Relaxed structures: HfZrTi2N4

In HfZrTi2N4, one Hf atom in 4 was replaced by Mo, Ta or Pb. All runs used one cell of 32 atoms, in which the atoms and the lattice relaxed.

Mo substituting for Hf in HfZrTi2N4 (I4/mmm), 1 in 4, relaxed in PBEsol (VASP):
{"group": "I4/mmm", "cell": {"a": 6.193, "c": 17.469}, "sites": [["Hf", "2b", 0, 0, 0.5], ["Hf", "4d", 0, 0.5, 0.25], ["Mo", "2a", 0, 0, 0], ["N", "4e", 0, 0, 0.1234], ["N", "4e", 0, 0, 0.3763], ["N", "8f", 0.25, 0.25, 0.25], ["N", "8g", 0, 0.5, 0.126], ["N", "8h", 0.248, 0.248, 0.5], ["Ti", "16m", 0.2445, 0.2445, 0.1233], ["Zr", "4c", 0, 0.5, 0], ["Zr", "4e", 0, 0, 0.2507]]}

Ta substituting for Hf in HfZrTi2N4 (I4/mmm), 1 in 4, relaxed in PBEsol (VASP):
{"group": "I4/mmm", "cell": {"a": 6.199, "c": 17.501}, "sites": [["Hf", "2b", 0, 0, 0.5], ["Hf", "4d", 0, 0.5, 0.25], ["N", "4e", 0, 0, 0.1225], ["N", "4e", 0, 0, 0.376], ["N", "8f", 0.25, 0.25, 0.25], ["N", "8g", 0, 0.5, 0.1261], ["N", "8h", 0.2491, 0.2491, 0], ["Ta", "2a", 0, 0, 0], ["Ti", "16m", 0.2476, 0.2476, 0.1245], ["Zr", "4c", 0, 0.5, 0], ["Zr", "4e", 0, 0, 0.2496]]}

Pb substituting for Hf in HfZrTi2N4 (I4/mmm), 1 in 4, relaxed in PBEsol (VASP):
{"group": "I4/mmm", "cell": {"a": 6.281, "c": 17.657}, "sites": [["Hf", "2b", 0, 0, 0.5], ["Hf", "4d", 0, 0.5, 0.25], ["N", "4e", 0, 0, 0.129], ["N", "4e", 0, 0, 0.3769], ["N", "8f", 0.25, 0.25, 0.25], ["N", "8g", 0, 0.5, 0.1265], ["N", "8h", 0.239, 0.239, 0.5], ["Pb", "2a", 0, 0, 0], ["Ti", "16m", 0.2411, 0.2411, 0.373], ["Zr", "4c", 0, 0.5, 0], ["Zr", "4e", 0, 0, 0.2518]]}
